Relaxed structures: Ba2AuCuAs2

Hydrostatic pressure was applied to Ba2AuCuAs2. The atoms and the lattice relaxed at each pressure.

Ba2AuCuAs2 (P-6m2), relaxed in PBEsol (GPAW):
{"group": "P-6m2", "cell": {"a": 4.429, "c": 9.116}, "sites": [["As", "1b", 0, 0, 0.5], ["As", "1c", "1/3", "2/3", 0], ["Au", "1d", "1/3", "2/3", 0.5], ["Ba", "2i", "2/3", "1/3", 0.2459], ["Cu", "1a", 0, 0, 0]]}

Ba2AuCuAs2 (P-6m2), at 2 GPa, relaxed in r2SCAN (VASP):
{"group": "P-6m2", "cell": {"a": 4.437, "c": 9.013}, "sites": [["As", "1b", 0, 0, 0.5], ["As", "1c", "1/3", "2/3", 0], ["Au", "1d", "1/3", "2/3", 0.5], ["Ba", "2i", "2/3", "1/3", 0.2471], ["Cu", "1a", 0, 0, 0]]}

Ba2AuCuAs2 (P-6m2), at 2 GPa, relaxed in PBEsol (GPAW):
{"group": "P-6m2", "cell": {"a": 4.395, "c": 8.959}, "sites": [["As", "1b", 0, 0, 0.5], ["As", "1c", "1/3", "2/3", 0], ["Au", "1d", "1/3", "2/3", 0.5], ["Ba", "2i", "2/3", "1/3", 0.2457], ["Cu", "1a", 0, 0, 0]]}

Ba2AuCuAs2 (P-6m2), at 4 GPa, relaxed in r2SCAN (VASP):
{"group": "P-6m2", "cell": {"a": 4.405, "c": 8.882}, "sites": [["As", "1b", 0, 0, 0.5], ["As", "1c", "1/3", "2/3", 0], ["Au", "1d", "1/3", "2/3", 0.5], ["Ba", "2i", "2/3", "1/3", 0.2468], ["Cu", "1a", 0, 0, 0]]}

Ba2AuCuAs2 (P-6m2), at 4 GPa, relaxed in PBEsol (GPAW):
{"group": "P-6m2", "cell": {"a": 4.368, "c": 8.817}, "sites": [["As", "1b", 0, 0, 0.5], ["As", "1c", "1/3", "2/3", 0], ["Au", "1d", "1/3", "2/3", 0.5], ["Ba", "2i", "2/3", "1/3", 0.2455], ["Cu", "1a", 0, 0, 0]]}

Ba2AuCuAs2 (P-6m2), at 6 GPa, relaxed in r2SCAN (VASP):
{"group": "P-6m2", "cell": {"a": 4.377, "c": 8.765}, "sites": [["As", "1b", 0, 0, 0.5], ["As", "1c", "1/3", "2/3", 0], ["Au", "1d", "1/3", "2/3", 0.5], ["Ba", "2i", "2/3", "1/3", 0.2465], ["Cu", "1a", 0, 0, 0]]}

Ba2AuCuAs2 (P-6m2), at 6 GPa, relaxed in PBEsol (GPAW):
{"group": "P-6m2", "cell": {"a": 4.344, "c": 8.684}, "sites": [["As", "1b", 0, 0, 0.5], ["As", "1c", "1/3", "2/3", 0], ["Au", "1d", "1/3", "2/3", 0.5], ["Ba", "2i", "2/3", "1/3", 0.2454], ["Cu", "1a", 0, 0, 0]]}

Ba2AuCuAs2 (P-6m2), at 8 GPa, relaxed in r2SCAN (VASP):
{"group": "P-6m2", "cell": {"a": 4.352, "c": 8.657}, "sites": [["As", "1b", 0, 0, 0.5], ["As", "1c", "1/3", "2/3", 0], ["Au", "1d", "1/3", "2/3", 0.5], ["Ba", "2i", "2/3", "1/3", 0.2462], ["Cu", "1a", 0, 0, 0]]}

Ba2AuCuAs2 (P-6m2), at 8 GPa, relaxed in PBEsol (GPAW):
{"group": "P-6m2", "cell": {"a": 4.325, "c": 8.56}, "sites": [["As", "1b", 0, 0, 0.5], ["As", "1c", "1/3", "2/3", 0], ["Au", "1d", "1/3", "2/3", 0.5], ["Ba", "2i", "2/3", "1/3", 0.2453], ["Cu", "1a", 0, 0, 0]]}
